Crystal record: Ti3IrNi3Si5 (R3m)

Ti3IrNi3Si5 was derived from V3RuNi3Si5 (R3m; itself made from NiSi2 by substitution) by replacing Ru by Ir, then replacing V by Ti.

How was it computed?
Structure relaxed by PBEsol in the program VASP. Relaxed separately: the machine-learned potential MACE-MPA-0.

Computing times, on virtual CPUs of a shared Intel Xeon server
Method | k-points | One run
PBEsol (VASP) | 9×9×9 | 2.2 min on 8 CPUs
MACE-MPA-0 | n/a | under 1 s on 1 CPU
One run is the wall time to compute the 12-atom cell from scratch, at fixed geometry with those k-points, plus any analysis of its bands, orbitals and charges, which differs between methods.

The properties listed below are for a state with no moment on Ni. The density of states is a broadened average over interpolated bands, and can be 20% or more from the value at the Fermi level itself.

What does the calculation predict?
Method | Formation energy (eV/atom) | Volume per atom (Å³) | Density of states within 0.4 eV of E_F (states/eV per atom)
PBEsol | −0.537 | 14.56 | 0.50
MACE-MPA-0 | −0.462 | 14.91 | n/a

It has no band gap in PBEsol.

What is known of its stability?
At 0 K, MACE-MPA-0 finds it unstable against strain.

Where are the atoms?
data_Ti3IrNi3Si5
_symmetry_space_group_name_H-M 'R3m'
_symmetry_Int_Tables_number 160
_cell_length_a 3.878
_cell_length_b 3.878
_cell_length_c 40.226
_cell_angle_alpha 90
_cell_angle_beta 90
_cell_angle_gamma 120
loop_
_atom_site_label
_atom_site_fract_x
_atom_site_fract_y
_atom_site_fract_z
Si1 0 0 0.6922
Si2 0 0 0.4372
Si3 0 0 0.8109
Si4 0 0 0.9379
Si5 0 0 0.3092
Ti1 0 0 0.0649
Ti2 0 0 0.183
Ti3 0 0 0.5641
Ni1 0 0 0.7524
Ni2 0 0 0.4955
Ni3 0 0 0.2518
Ir1 0 0 0.0007